Monoclinic Al8N4P2SbAs from first principles

Al8N4P2SbAs was built from In4N2PAs (R3m; itself made from InP by substitution) by replacing 50% of the As by Sb in an ordered pattern, then replacing In by Al.

How was it computed?
The geometry is from r2SCAN (500 eV cutoff) under symmetry constraints. Values from the hybrid HSE06 follow a separate relaxation.

Computing times, on virtual CPUs of a shared Intel Xeon server
Method | k-points | One run
r2SCAN | 9×6×9 | 5 min on 2 CPUs
HSEsol | 9×6×9 | 2.2 min on 16 CPUs
HSE06 | 9×6×9 | 2.6 min on 16 CPUs
One run is the wall time to compute the 16-atom cell from scratch, at fixed geometry with those k-points, plus any analysis of its bands, orbitals and charges, which differs between methods.

An atom moved by 1.5 Å as the cell relaxed, so its bonds may not be those that it was built with. The cell's proportions changed by 36% as it relaxed. A machine-learned potential finds that this structure, once disturbed, distorts and gains at least 10 meV per atom. The formation energy's elemental references include orthorhombic P. HSE06 tends to make a metal's bands too wide and its moments too large, so a GGA is often nearer to measurement. The density of states is a broadened average over interpolated bands, and can be 20% or more from the value at the Fermi level itself.

What does the calculation predict?
Property | Method and value
Formation energy (eV/atom) | r2SCAN gives −0.739, HSE06 gives −0.679
Volume per atom (Å³) | r2SCAN gives 15.35, HSE06 gives 15.21
Density of states within 0.4 eV of E_F (states/eV per atom) | r2SCAN gives 0.16, HSE06 gives 0.14

It has no band gap in r2SCAN, and the states at the Fermi level are mainly Al p, P p and Sb p. It has none in HSEsol or HSE06 either.

What is known of its stability?
At 0 K, the machine-learned potential PET-OMat-S finds it unstable, with imaginary vibration at the zone centre (down to 74i cm⁻¹).

Where are the atoms?
The crystal is monoclinic, Cm (No. 8), with a = 29.175 Å, b = 3.083 Å, c = 5.503 Å, β = 97.0°. Its sites are N 2a (0.1104, 0, 0.050), 2a (0.6087, 0, 0.552), 2a (0.6958, 0, 0.932), 2a (0.1954, 0, 0.435); P 2a (0.4390, 0, 0.198), 2a (0.0017, 0, 0.689); Sb 2a (0.8095, 0, 0.330); As 2a (0.3026, 0, 0.849); Al 2a (0.0451, 0, 0.066), 2a (0.5423, 0, 0.458), 2a (0.6291, 0, 0.891), 2a (0.1294, 0, 0.396), 2a (0.7164, 0, 0.277), 2a (0.2157, 0, 0.776), 2a (0.3873, 0, 0.845), 2a (0.9216, 0, 0.506).